Relaxed structures: Ga2Al3BN6

In Ga2Al3BN6, every Ga atom was replaced by Sc, Y or In. Each began in the structure of Ga2Al3BN6, and the atoms and the lattice relaxed within its symmetry.

Ga2Al3BN6 (Cm), unstable to distortion according to a learned potential, relaxed in PBEsol (VASP):
{"group": "Cm", "cell": {"a": 11.271, "b": 3.05, "c": 7.171, "beta": 104.59}, "sites": [["Al", "2a", 0.1145, 0, 0.2274], ["Al", "2a", 0.2219, 0.5, 0.937], ["Al", "2a", 0.3809, 0, 0.2894], ["B", "2a", 0.289, 0.5, 0.5599], ["Ga", "2a", 0.062, 0, 0.6051], ["Ga", "2a", 0.4386, 0, 0.8805], ["N", "2a", 0.0123, 0.5, 0.1642], ["N", "2a", 0.0719, 0.5, 0.7642], ["N", "2a", 0.2044, 0, 0.4924], ["N", "2a", 0.2375, 0, 0.0908], ["N", "2a", 0.3359, 0.5, 0.7841], ["N", "2a", 0.3911, 0.5, 0.4449]]}

Sc2Al3BN6 (Cm), unstable to distortion according to a learned potential, relaxed in PBEsol (VASP):
{"group": "Cm", "cell": {"a": 11.395, "b": 3.147, "c": 7.287, "beta": 100.85}, "sites": [["Al", "2a", 0.122, 0, 0.2311], ["Al", "2a", 0.2167, 0.5, 0.9326], ["Al", "2a", 0.3791, 0, 0.2944], ["B", "2a", 0.2877, 0.5, 0.5496], ["N", "2a", 0.0247, 0.5, 0.1877], ["N", "2a", 0.071, 0.5, 0.7786], ["N", "2a", 0.2099, 0, 0.4798], ["N", "2a", 0.2494, 0, 0.0818], ["N", "2a", 0.3286, 0.5, 0.7669], ["N", "2a", 0.3869, 0.5, 0.4339], ["Sc", "2a", 0.058, 0, 0.6034], ["Sc", "2a", 0.426, 0, 0.9002]]}

Y2Al3BN6 (Cm), unstable to distortion according to a learned potential, relaxed in PBEsol (VASP):
{"group": "Cm", "cell": {"a": 11.951, "b": 3.251, "c": 7.34, "beta": 101.48}, "sites": [["Al", "2a", 0.1232, 0, 0.2229], ["Al", "2a", 0.213, 0.5, 0.9312], ["Al", "2a", 0.3604, 0, 0.3134], ["B", "2a", 0.2927, 0.5, 0.5484], ["N", "2a", 0.0305, 0.5, 0.2124], ["N", "2a", 0.0717, 0.5, 0.7826], ["N", "2a", 0.2254, 0, 0.4574], ["N", "2a", 0.2476, 0, 0.077], ["N", "2a", 0.3155, 0.5, 0.7611], ["N", "2a", 0.3876, 0.5, 0.4393], ["Y", "2a", 0.0698, 0, 0.5866], ["Y", "2a", 0.4228, 0, 0.9078]]}

In2Al3BN6 (Cm), unstable to distortion according to a learned potential, relaxed in PBEsol (VASP):
{"group": "Cm", "cell": {"a": 11.81, "b": 3.139, "c": 7.373, "beta": 103.73}, "sites": [["Al", "2a", 0.1199, 0, 0.2281], ["Al", "2a", 0.2206, 0.5, 0.9376], ["Al", "2a", 0.3783, 0, 0.2923], ["B", "2a", 0.2885, 0.5, 0.5511], ["In", "2a", 0.0647, 0, 0.5947], ["In", "2a", 0.4325, 0, 0.8904], ["N", "2a", 0.0198, 0.5, 0.1907], ["N", "2a", 0.0772, 0.5, 0.7824], ["N", "2a", 0.2127, 0, 0.4774], ["N", "2a", 0.2422, 0, 0.0899], ["N", "2a", 0.3188, 0.5, 0.7676], ["N", "2a", 0.3846, 0.5, 0.4379]]}

In2Al3BN6 (Cm), held on the lattice of Ga2Al3BN6, relaxed in PBEsol (VASP):
{"group": "Cm", "cell": {"a": 11.271, "b": 3.05, "c": 7.171, "beta": 104.59}, "sites": [["Al", "2a", 0.1197, 0, 0.2255], ["Al", "2a", 0.2202, 0.5, 0.94], ["Al", "2a", 0.3799, 0, 0.2945], ["B", "2a", 0.2878, 0.5, 0.5478], ["In", "2a", 0.0685, 0, 0.5953], ["In", "2a", 0.4297, 0, 0.8942], ["N", "2a", 0.0205, 0.5, 0.1927], ["N", "2a", 0.0736, 0.5, 0.7821], ["N", "2a", 0.2158, 0, 0.4752], ["N", "2a", 0.2424, 0, 0.0895], ["N", "2a", 0.315, 0.5, 0.7657], ["N", "2a", 0.3869, 0.5, 0.4375]]}
